Relaxed structures: MoVTe4

In a sheet of MoVTe4, every Te atom was replaced by S or Se. Each began in the structure of MoVTe4, and the atoms and the in-plane lattice relaxed within its symmetry.

A sheet of MoVTe4, relaxed in PBE (Quantum ESPRESSO) (doubtful):
6
Lattice="3.557 0 0 0 6.1762 0 0 0 16.601" pbc="T T F"
Te 0 4.122 6.459
Te 1.778 1.083 6.558
V 0 2.164 8.301
Mo 1.778 5.109 8.301
Te 1.778 1.083 10.043
Te 0 4.122 10.142

A sheet of MoVSe4, spin-polarized, relaxed in PBE (Quantum ESPRESSO):
6
Lattice="3.3111 0 0 0 5.7783 0 0 0 16.3833" pbc="T T F"
Se 0 3.855 6.544
Se 1.656 1.023 6.573
V 0 1.95 8.192
Mo 1.656 4.837 8.192
Se 1.656 1.023 9.81
Se 0 3.855 9.84
